Relaxed structures: V2Ru3Ir3

In V2Ru3Ir3, one Ir atom in 9 was replaced by Cu, Pt or Au. All runs used one cell of 24 atoms, in which the atoms and the lattice relaxed.

V2Ru3Ir3 (P-6m2), relaxed in PBEsol:
{"group": "P-6m2", "cell": {"a": 5.388, "c": 4.269}, "sites": [["Ir", "3k", 0.3305, 0.1653, 0.5], ["Ru", "3j", 0.0051, 0.5025, 0], ["V", "1a", 0, 0, 0], ["V", "1d", "1/3", "2/3", 0.5]]}

V2Ru3Ir3 (P-6m2), relaxed in HSE06:
{"group": "P-6m2", "cell": {"a": 5.384, "c": 4.26}, "sites": [["Ir", "3k", 0.3299, 0.165, 0.5], ["Ru", "3j", 0.005, 0.5025, 0], ["V", "1a", 0, 0, 0], ["V", "1d", "1/3", "2/3", 0.5]]}

Cu substituting for Ir in V2Ru3Ir3 (P-6m2), 1 in 9, relaxed in r2SCAN:
24
Lattice="5.3818 0.017 4.29 -2.6762 4.6693 4.29 -2.7073 -4.6892 4.2922" pbc="T T T"
V 0.014 -0.012 0.052
Ir 1.361 0.772 2.149
Ir 0 -1.552 2.159
Ir -1.327 0.782 2.151
Ru -1.376 -2.336 4.299
Ru -2.693 -0.026 4.291
V 0.002 -0.002 4.291
Ru 2.715 0.002 4.278
Ru -1.325 2.343 4.29
Cu 1.329 -3.895 6.437
V -2.725 -1.554 6.437
Ir 0.01 -1.567 6.433
V 2.683 -1.512 6.433
Ir -1.342 0.756 6.431
Ir 1.343 0.774 6.422
V -0.026 3.1 6.438
V 0.016 -0.008 8.529
Ru -1.374 -2.331 8.574
Ru 1.356 -2.349 8.573
Ru -2.672 -0.021 8.591
Ru -1.322 2.315 8.594
Ru 1.338 2.35 8.581
Ir -0.021 -1.525 10.72
Ir 1.308 0.776 10.734

Cu substituting for Ir in V2Ru3Ir3 (P-6m2), 1 in 9, relaxed in PBEsol:
24
Lattice="5.358 0.0136 4.2749 -2.6672 4.647 4.2749 -2.6919 -4.6625 4.2763" pbc="T T T"
V 0.012 -0.009 0.044
Ir 0.002 -1.545 2.148
Ir -1.323 0.778 2.142
Ir 1.355 0.77 2.141
Ru -1.369 -2.324 4.281
Ru -2.679 -0.024 4.276
V 0.005 -0.003 4.275
Ru 2.699 0.002 4.265
Ru -1.32 2.331 4.275
Cu 1.328 -3.876 6.414
Ir 0.01 -1.56 6.41
V -2.71 -1.545 6.414
V 2.671 -1.512 6.409
Ir -1.336 0.756 6.409
Ir 1.338 0.769 6.402
V -0.023 3.088 6.417
Ru -1.364 -2.316 8.546
Ru 1.348 -2.333 8.543
V 0.013 -0.007 8.506
Ru -2.665 -0.018 8.559
Ru -1.32 2.308 8.561
Ru 1.331 2.338 8.55
Ir -0.015 -1.522 10.684
Ir 1.309 0.771 10.693

Cu substituting for Ir in V2Ru3Ir3 (P-6m2), 1 in 9, relaxed in HSE06:
24
Lattice="5.3511 0.0236 4.2633 -2.6551 4.646 4.2633 -2.6984 -4.6737 4.2664" pbc="T T T"
V 0.016 -0.016 0.063
Ir -1.317 0.777 2.139
Ir 1.35 0.762 2.136
Ir 0 -1.542 2.152
Ru -1.367 -2.327 4.277
V -0.008 0.003 4.264
Ru 2.702 0.001 4.255
Ru -1.317 2.335 4.267
Cu 1.309 -3.874 6.398
V -2.707 -1.555 6.398
Ir 0.014 -1.553 6.393
V 2.674 -1.491 6.397
Ir -1.333 0.749 6.389
Ir 1.334 0.768 6.377
V -0.029 3.073 6.395
Ru -1.368 -2.329 8.518
Ru 1.345 -2.338 8.521
Ru -2.658 -0.027 8.538
V 0.02 -0.009 8.465
Ru 2.669 -0.006 8.525
Ru -1.307 2.303 8.537
Ru 1.34 2.338 8.528
Ir -0.027 -1.512 10.647
Ir 1.291 0.772 10.674

Pt substituting for Ir in V2Ru3Ir3 (P-6m2), 1 in 9, relaxed in r2SCAN:
24
Lattice="5.4115 0.004 4.2953 -2.7023 4.6885 4.2953 -2.7097 -4.6933 4.2959" pbc="T T T"
Ir 0 -1.55 2.147
Ir -1.338 0.78 2.15
Ir 1.342 0.771 2.15
Ru -1.377 -2.336 4.292
Ru 1.365 -2.327 4.282
Ru -2.704 -0.024 4.292
V 0.004 -0.003 4.295
Ru 2.697 -0.019 4.309
Ru -1.331 2.353 4.299
Ru 1.334 2.36 4.299
V -2.682 4.676 4.323
V -2.718 -1.56 6.443
Ir 0.003 -1.548 6.441
V 2.707 -1.53 6.438
Ir -1.345 0.769 6.441
Ir 1.342 0.774 6.444
V -0.024 3.109 6.448
Ru 1.368 -2.323 8.601
Ru -2.717 -0.028 8.581
V 0.02 -0.012 8.563
Ru 1.336 2.356 8.591
Ir 0.008 -1.551 10.74
Pt -1.345 0.776 10.739
Ir 1.346 0.767 10.738

Pt substituting for Ir in V2Ru3Ir3 (P-6m2), 1 in 9, relaxed in PBEsol:
24
Lattice="5.3866 0.0026 4.2787 -2.6911 4.6663 4.2787 -2.6956 -4.6689 4.2787" pbc="T T T"
Ir 0.002 -1.544 2.138
Ir -1.334 0.776 2.142
Ir 1.337 0.769 2.14
Ru -1.369 -2.323 4.276
Ru 1.358 -2.316 4.267
Ru -2.692 -0.022 4.276
V 0.005 -0.003 4.279
Ru 2.684 -0.018 4.291
Ru -1.327 2.342 4.281
Ru 1.327 2.347 4.282
V -2.675 4.657 4.301
V -2.703 -1.552 6.418
Ir 0.003 -1.542 6.417
V 2.695 -1.528 6.412
Ir -1.339 0.767 6.416
Ir 1.338 0.77 6.419
V -0.021 3.097 6.424
Ru -2.704 -0.026 8.548
V 0.016 -0.01 8.535
Ru 1.362 -2.312 8.567
Ru 1.33 2.345 8.557
Ir 0.01 -1.546 10.698
Pt -1.339 0.773 10.697
Ir 1.344 0.765 10.695

Pt substituting for Ir in V2Ru3Ir3 (P-6m2), 1 in 9, relaxed in HSE06:
24
Lattice="5.38 0.0053 4.2714 -2.6854 4.6619 4.2714 -2.695 -4.6678 4.2719" pbc="T T T"
Ir 0 -1.538 2.139
Ir -1.328 0.775 2.136
Ir 1.333 0.765 2.137
Ru -1.367 -2.324 4.267
V 0.003 -0.002 4.272
Ru 2.682 -0.018 4.287
Ru -1.327 2.341 4.278
Ru 1.328 2.346 4.276
V -2.66 4.645 4.307
V -2.703 -1.552 6.408
Ir 0.004 -1.537 6.406
V 2.695 -1.513 6.411
Ir -1.335 0.762 6.407
Ir 1.331 0.768 6.405
V -0.028 3.084 6.404
Ru -2.701 -0.024 8.534
V 0.027 -0.014 8.508
Ru 2.689 -0.017 8.537
Ru -1.329 2.348 8.528
Ru 1.334 2.341 8.543
Ru 1.355 -2.312 8.553
Ir 0.007 -1.536 10.677
Pt -1.339 0.772 10.679
Ir 1.333 0.761 10.681

Au substituting for Ir in V2Ru3Ir3 (P-6m2), 1 in 9, relaxed in r2SCAN:
24
Lattice="5.4147 0.0072 4.3094 -2.7012 4.6928 4.3094 -2.7149 -4.7023 4.3111" pbc="T T T"
Ir -0.004 -1.555 2.156
Ir -1.338 0.784 2.157
Ir 1.334 0.776 2.16
Ru -1.38 -2.342 4.304
Ru 1.355 -2.324 4.283
Ru -2.703 -0.021 4.302
V 0.006 -0.004 4.31
Ru 2.689 -0.013 4.337
Ru -1.334 2.349 4.318
Ru 1.337 2.365 4.316
V -2.659 4.668 4.372
V -2.726 -1.562 6.466
Ir -0.006 -1.545 6.46
V 2.715 -1.499 6.468
Ir -4.052 0.757 6.459
Ir -1.349 0.765 6.463
Ir 1.344 0.779 6.464
V -0.046 3.09 6.462
Ru 1.361 -2.321 8.643
Ru -2.727 -0.029 8.598
V 0.042 -0.026 8.558
Ru 1.339 2.359 8.619
Ir 0.017 -1.566 10.782
Au -1.347 0.775 10.775

Au substituting for Ir in V2Ru3Ir3 (P-6m2), 1 in 9, relaxed in PBEsol:
24
Lattice="5.3899 0.0042 4.2923 -2.6913 4.6699 4.2923 -2.6999 -4.6763 4.2938" pbc="T T T"
Ir -0.001 -1.549 2.146
Ir -1.334 0.78 2.149
Ir 1.329 0.773 2.151
Ru -1.372 -2.329 4.287
Ru 1.349 -2.313 4.267
Ru -2.691 -0.02 4.287
V 0.007 -0.005 4.293
Ru 2.676 -0.013 4.318
Ru -1.33 2.339 4.299
Ru 1.33 2.352 4.298
V -2.654 4.649 4.346
V -2.711 -1.553 6.44
Ir -0.006 -1.539 6.435
V 2.702 -1.501 6.438
Ir -4.03 0.756 6.433
Ir -1.343 0.764 6.437
Ir 1.34 0.774 6.439
V -0.042 3.079 6.44
V 0.036 -0.023 8.531
Ru 1.354 -2.308 8.607
Ru -2.716 -0.027 8.564
Ru 1.332 2.346 8.585
Ir 0.02 -1.562 10.739
Au -1.341 0.772 10.732

Au substituting for Ir in V2Ru3Ir3 (P-6m2), 1 in 9, relaxed in HSE06:
24
Lattice="5.3833 0.0111 4.2828 -2.682 4.6676 4.2828 -2.7032 -4.6821 4.2852" pbc="T T T"
Ir -0.004 -1.543 2.148
Ir -1.327 0.779 2.145
Ir 1.325 0.767 2.146
Ru -1.373 -2.333 4.278
V -0.002 -0.001 4.284
Ru 2.677 -0.012 4.311
Ru -1.327 2.339 4.296
Ru 1.332 2.354 4.289
V -2.636 4.638 4.354
V -2.71 -1.558 6.426
Ir -0.003 -1.533 6.421
V 2.706 -1.482 6.43
Ir -1.34 0.758 6.423
Ir 1.333 0.773 6.419
V -0.047 3.063 6.42
Ru -2.712 -0.03 8.547
V 0.047 -0.027 8.496
Ru -1.334 2.353 8.539
Ru 1.349 -2.31 8.589
Ru 2.693 -0.011 8.554
Ru 1.341 2.344 8.566
Ir 0.013 -1.547 10.712
Au -1.344 0.772 10.709
Ir 1.343 0.757 10.706
